Relaxed structures from a DFT study of interstitial Ta in AlN (P63mc)

They can include metastable forms, forms that only their symmetry keeps from distorting, and reference structures, such as a clean host or a free molecule. Many lattices were held, and may come from another functional.

A supercell with the defect (36 Al, 36 N and 1 Ta atoms, charge +5), relaxed in r2SCAN:
73
Lattice="9.3154 0 0 4.6577 8.0673 0 0 0 9.952" pbc="T T T"
Al 6.211 1.795 0.014
Al 4.659 4.485 0.045
Al 7.763 4.485 0.045
Al 6.211 7.172 0.045
Al 9.316 7.173 0.014
Al 12.421 7.173 0.014
Ta 1.553 2.691 1.012
N 6.211 1.796 1.902
N 4.653 4.481 1.934
N 7.769 4.481 1.934
N 6.211 7.179 1.934
N 9.315 7.173 1.902
N 12.422 7.173 1.902
N 3.008 1.852 2.025
N 9.414 1.851 2.025
N 10.868 4.371 2.025
Al 4.671 0.891 2.483
Al 7.751 0.891 2.483
Al 6.211 3.59 2.497
Al 4.661 6.275 2.497
Al 7.761 6.276 2.497
Al 10.869 6.291 2.483
Al 1.553 0.734 2.768
Al 3.248 3.67 2.768
Al 9.174 3.669 2.768
N 4.642 0.908 4.381
N 7.78 0.908 4.381
N 6.211 3.6 4.382
N 4.67 6.27 4.381
N 7.752 6.27 4.381
N 10.869 6.258 4.381
N 1.553 0.888 4.611
N 3.115 3.593 4.611
N 9.307 3.593 4.612
Al 6.211 1.815 4.92
Al 9.299 7.163 4.92
Al 12.439 7.163 4.919
Al 4.725 4.522 5.036
Al 7.697 4.522 5.036
Al 6.211 7.096 5.036
Al 3.15 1.77 5.062
Al 9.272 1.77 5.062
Al 10.869 4.535 5.062
N 6.211 1.83 6.803
N 9.286 7.156 6.803
N 12.452 7.156 6.803
N 4.704 4.51 6.911
N 7.718 4.511 6.911
N 6.211 7.12 6.911
N 3.145 1.772 7.053
N 9.277 1.773 7.053
N 10.869 4.529 7.053
Al 1.553 0.808 7.315
Al 3.185 3.633 7.315
Al 9.238 3.633 7.315
Al 4.791 0.822 7.365
Al 7.631 0.822 7.365
Al 10.869 6.429 7.365
Al 6.211 3.585 7.51
Al 4.656 6.278 7.51
Al 7.766 6.278 7.51
Al 3.236 1.72 9.112
Al 9.186 1.72 9.112
Al 10.869 4.634 9.112
N 4.755 0.842 9.274
N 7.667 0.843 9.274
N 10.869 6.389 9.274
N 1.553 0.967 9.356
N 3.046 3.553 9.356
N 6.211 3.582 9.4
N 9.376 3.553 9.356
N 4.653 6.28 9.4
N 7.769 6.28 9.4

A supercell with the defect (96 Al, 96 N and 1 Ta atoms, charge +5), relaxed in r2SCAN:
193
Lattice="12.4205 0 0 6.2102 10.7565 0 0 0 14.928" pbc="T T T"
Al 6.231 1.793 -0.001
Al 9.295 1.794 -0.001
Al 4.666 4.486 0.02
Al 10.86 4.487 0.02
Al 12.409 7.189 -0.001
Al 15.537 7.189 -0.001
Al 10.878 9.841 -0.001
Al 17.069 9.842 -0.001
Al 7.763 9.85 0.02
Ta 1.552 2.688 0.965
N 6.189 1.797 1.891
N 9.336 1.797 1.891
N 4.664 4.485 1.912
N 7.762 4.479 1.893
N 10.86 4.486 1.911
N 6.207 7.172 1.893
N 9.317 7.172 1.893
N 12.426 7.15 1.891
N 15.518 7.15 1.891
N 7.763 9.851 1.911
N 10.853 9.875 1.891
N 13.973 9.86 1.89
N 17.092 9.876 1.891
N 3.008 1.849 1.969
N 12.517 1.848 1.968
N 13.973 4.37 1.97
Al 4.674 0.887 2.503
Al 7.763 0.892 2.488
Al 10.852 0.887 2.503
Al 6.233 3.586 2.507
Al 9.293 3.587 2.507
Al 4.67 6.294 2.507
Al 7.762 6.274 2.491
Al 10.855 6.294 2.507
Al 13.973 6.293 2.503
Al 6.2 8.943 2.507
Al 9.326 8.943 2.507
Al 12.425 8.966 2.488
Al 15.522 8.966 2.488
Al 1.553 0.726 2.725
Al 3.251 3.67 2.724
Al 12.274 3.671 2.725
N 4.634 0.911 4.391
N 7.763 0.904 4.378
N 10.893 0.911 4.391
N 6.203 3.589 4.399
N 9.324 3.589 4.399
N 13.973 6.247 4.391
N 4.657 6.267 4.399
N 7.763 6.275 4.381
N 10.87 6.267 4.399
N 6.217 8.97 4.399
N 9.309 8.969 4.399
N 12.415 8.961 4.378
N 15.532 8.961 4.378
N 1.553 0.888 4.532
N 3.113 3.59 4.532
N 12.413 3.591 4.532
Al 6.212 1.794 4.986
Al 9.314 1.794 4.986
Al 7.763 4.488 4.982
Al 6.215 7.168 4.983
Al 9.31 7.168 4.983
Al 12.419 7.172 4.987
Al 15.527 7.172 4.986
Al 10.868 9.858 4.986
Al 13.973 9.86 4.962
Al 17.078 9.858 4.986
Al 3.122 1.783 5.096
Al 12.404 1.783 5.096
Al 4.694 4.503 5.064
Al 10.831 4.503 5.064
Al 13.973 4.501 5.096
Al 7.763 9.817 5.064
N 13.973 9.86 6.849
N 6.204 1.791 6.882
N 9.321 1.791 6.882
N 4.657 4.481 6.943
N 7.762 4.484 6.872
N 10.868 4.481 6.943
N 6.212 7.169 6.872
N 9.313 7.169 6.872
N 12.424 7.166 6.882
N 15.521 7.166 6.882
N 7.762 9.86 6.943
N 10.866 9.865 6.882
N 17.08 9.865 6.882
N 3.104 1.793 6.987
N 12.421 1.793 6.987
N 13.973 4.48 6.987
Al 7.763 0.886 7.441
Al 12.429 8.969 7.441
Al 15.517 8.969 7.441
Al 1.553 0.883 7.54
Al 4.679 0.884 7.494
Al 10.847 0.884 7.494
Al 3.117 3.592 7.54
Al 6.228 3.583 7.47
Al 9.297 3.583 7.47
Al 12.409 3.592 7.54
Al 4.665 6.291 7.47
Al 7.763 6.274 7.465
Al 10.861 6.291 7.47
Al 13.973 6.299 7.494
Al 6.2 8.949 7.47
Al 9.326 8.949 7.47
N 7.763 0.886 9.334
N 12.431 8.97 9.334
N 15.516 8.97 9.334
N 4.673 0.888 9.409
N 10.854 0.888 9.408
N 6.224 3.587 9.359
N 9.302 3.587 9.359
N 4.666 6.286 9.359
N 7.763 6.275 9.364
N 10.861 6.286 9.359
N 13.973 6.292 9.408
N 6.205 8.952 9.359
N 9.322 8.952 9.359
N 1.553 0.895 9.502
N 3.107 3.587 9.502
N 12.419 3.587 9.502
Al 3.144 1.77 9.945
Al 6.247 1.802 9.916
Al 9.279 1.803 9.916
Al 12.382 1.77 9.945
Al 4.714 4.514 9.928
Al 10.811 4.515 9.928
Al 13.973 4.527 9.945
Al 12.394 7.198 9.916
Al 15.553 7.198 9.916
Al 7.763 9.795 9.928
Al 10.878 9.823 9.916
Al 17.068 9.823 9.916
Al 13.973 9.86 9.929
Al 7.763 4.492 9.951
Al 6.219 7.166 9.951
Al 9.307 7.166 9.951
N 6.256 1.816 11.807
N 9.269 1.816 11.807
N 4.71 4.512 11.831
N 10.815 4.512 11.832
N 12.377 7.199 11.807
N 15.569 7.198 11.807
N 7.763 9.799 11.832
N 10.87 9.808 11.807
N 17.076 9.808 11.807
N 13.973 9.86 11.844
N 7.762 4.492 11.853
N 6.219 7.165 11.853
N 9.306 7.165 11.852
N 3.156 1.763 11.997
N 12.37 1.763 11.997
N 13.973 4.54 11.997
Al 1.553 0.798 12.223
Al 3.19 3.634 12.224
Al 12.336 3.635 12.223
Al 4.838 0.792 12.311
Al 10.688 0.792 12.311
Al 13.973 6.483 12.311
Al 7.763 0.896 12.435
Al 6.241 3.592 12.435
Al 9.285 3.592 12.435
Al 4.678 6.298 12.435
Al 7.763 6.274 12.443
Al 10.847 6.298 12.435
Al 6.201 8.934 12.435
Al 9.326 8.934 12.435
Al 12.422 8.964 12.435
Al 15.525 8.964 12.435
Al 3.245 1.712 14.03
Al 12.281 1.712 14.029
Al 13.973 4.643 14.03
N 4.769 0.832 14.226
N 10.758 0.833 14.226
N 13.973 6.403 14.226
N 7.764 0.9 14.332
N 1.553 0.966 14.287
N 3.046 3.551 14.286
N 6.19 3.581 14.335
N 9.336 3.581 14.335
N 12.481 3.551 14.287
N 4.643 6.26 14.335
N 7.763 6.275 14.342
N 10.883 6.26 14.335
N 6.217 8.984 14.335
N 9.31 8.984 14.335
N 12.418 8.963 14.331
N 15.529 8.963 14.332
Al 7.763 4.484 14.926
Al 6.212 7.169 14.926
Al 9.313 7.169 14.926
Al 13.973 9.86 14.921

A supercell with the defect (36 Al, 36 N and 1 Ta atoms, charge +5), relaxed in HSE06 with r2SCAN's correction to the forces for the k-mesh:
73
Lattice="9.3133 0 0 4.6567 8.0656 0 0 0 9.9491" pbc="T T T"
Al 4.658 4.482 0.023
Al 7.76 4.482 0.023
Al 6.209 7.168 0.023
Ta 1.552 2.688 0.993
N 6.207 1.791 1.879
N 4.65 4.476 1.911
N 7.763 4.476 1.911
N 6.207 7.173 1.911
N 9.31 7.167 1.879
N 12.416 7.166 1.879
N 3.003 1.848 1.993
N 9.41 1.847 1.993
N 10.863 4.364 1.993
Al 4.669 0.889 2.46
Al 7.748 0.888 2.46
Al 6.209 3.588 2.474
Al 4.659 6.271 2.474
Al 7.758 6.272 2.474
Al 10.865 6.287 2.46
Al 1.552 0.73 2.743
Al 3.248 3.667 2.743
Al 9.17 3.667 2.744
N 4.642 0.908 4.357
N 7.781 0.908 4.357
N 6.212 3.6 4.359
N 4.671 6.269 4.358
N 7.752 6.269 4.358
N 10.868 6.256 4.356
N 1.555 0.888 4.585
N 3.116 3.592 4.584
N 9.307 3.592 4.585
Al 6.209 1.813 4.895
Al 9.296 7.159 4.895
Al 12.436 7.159 4.895
Al 3.148 1.768 5.036
Al 9.271 1.768 5.036
Al 4.723 4.519 5.013
Al 7.695 4.519 5.013
Al 10.866 4.531 5.036
Al 6.209 7.093 5.013
N 6.206 1.825 6.778
N 9.281 7.15 6.778
N 12.445 7.15 6.778
N 4.698 4.504 6.889
N 7.715 4.504 6.889
N 6.207 7.116 6.889
N 3.14 1.768 7.03
N 9.273 1.768 7.03
N 10.863 4.522 7.03
Al 1.552 0.807 7.295
Al 4.788 0.82 7.339
Al 7.63 0.82 7.339
Al 3.181 3.629 7.296
Al 9.237 3.629 7.295
Al 10.866 6.424 7.339
Al 6.209 3.581 7.486
Al 4.654 6.275 7.486
Al 7.764 6.275 7.486
Al 3.236 1.716 9.098
Al 9.182 1.716 9.097
Al 10.866 4.633 9.098
N 4.757 0.842 9.249
N 7.666 0.842 9.248
N 10.868 6.388 9.249
N 1.554 0.972 9.34
N 9.38 3.55 9.34
N 3.044 3.55 9.34
N 6.212 3.581 9.375
N 4.654 6.278 9.375
N 7.769 6.279 9.375
Al 6.209 1.792 9.94
Al 9.314 7.17 9.94
Al 12.418 7.17 9.94

A supercell with the defect (36 Al, 36 N and 1 Ta atoms, charge +5), relaxed in PBEsol with r2SCAN's correction to the forces for the k-mesh:
73
Lattice="9.3391 0 0 4.6695 8.0879 0 0 0 9.9644" pbc="T T T"
Al 4.67 4.494 0.02
Al 7.783 4.494 0.02
Al 6.226 7.189 0.02
Ta 1.556 2.696 0.985
N 6.223 1.797 1.885
N 4.662 4.488 1.912
N 7.784 4.488 1.911
N 6.223 7.192 1.911
N 9.335 7.186 1.885
N 12.451 7.186 1.885
N 3.016 1.85 1.988
N 9.43 1.849 1.987
N 10.893 4.382 1.988
Al 4.68 0.892 2.462
Al 7.771 0.892 2.462
Al 6.226 3.598 2.476
Al 4.673 6.288 2.476
Al 7.779 6.288 2.476
Al 10.895 6.303 2.462
Al 1.557 0.734 2.744
Al 3.254 3.676 2.744
Al 9.197 3.676 2.744
N 4.655 0.911 4.363
N 7.803 0.911 4.363
N 6.229 3.611 4.364
N 4.685 6.286 4.364
N 7.774 6.286 4.364
N 10.899 6.273 4.363
N 1.559 0.892 4.594
N 3.124 3.601 4.594
N 9.334 3.601 4.594
Al 6.227 1.818 4.898
Al 9.322 7.179 4.898
Al 12.471 7.179 4.898
Al 3.157 1.772 5.049
Al 9.296 1.772 5.049
Al 4.736 4.531 5.019
Al 7.717 4.532 5.02
Al 10.896 4.544 5.049
Al 6.227 7.113 5.02
N 6.223 1.833 6.786
N 9.304 7.168 6.786
N 12.482 7.168 6.786
N 4.713 4.517 6.9
N 7.734 4.517 6.901
N 6.224 7.134 6.901
N 3.149 1.772 7.043
N 9.297 1.772 7.043
N 10.893 4.536 7.043
Al 1.556 0.81 7.31
Al 4.801 0.822 7.349
Al 7.651 0.822 7.349
Al 3.189 3.638 7.311
Al 9.263 3.639 7.31
Al 10.896 6.443 7.348
Al 6.226 3.59 7.497
Al 4.666 6.292 7.497
Al 7.786 6.292 7.497
Al 3.249 1.719 9.125
Al 9.204 1.72 9.125
Al 10.896 4.65 9.126
N 4.776 0.84 9.264
N 7.681 0.841 9.264
N 10.899 6.414 9.264
N 1.559 0.973 9.356
N 3.054 3.561 9.357
N 6.229 3.591 9.391
N 9.404 3.561 9.357
N 4.667 6.296 9.391
N 7.791 6.296 9.391
Al 6.226 1.798 9.958
Al 9.339 7.189 9.958
Al 12.453 7.189 9.958
